Relaxed structures: AlSb

In AlSb, every Al atom was replaced by B, Ga or In. Each began in the structure of AlSb, and the atoms and the lattice relaxed within its symmetry.

InSb (R-3m), unstable to distortion according to a learned potential, relaxed in PBEsol (Quantum ESPRESSO) (doubtful: the k-mesh, or the interpolation on it, may be too coarse):
{"group": "R-3m", "cell": {"a": 3.298, "c": 16.659}, "sites": [["In", "3a", 0, 0, 0], ["Sb", "3b", 0, 0, 0.5]]}

InSb (R-3m), held on the lattice of AlSb, relaxed in PBEsol (Quantum ESPRESSO) (doubtful: the k-mesh, or the interpolation on it, may be too coarse):
{"group": "R-3m", "cell": {"a": 3.223, "c": 14.896}, "sites": [["In", "3a", 0, 0, 0], ["Sb", "3b", 0, 0, 0.5]]}
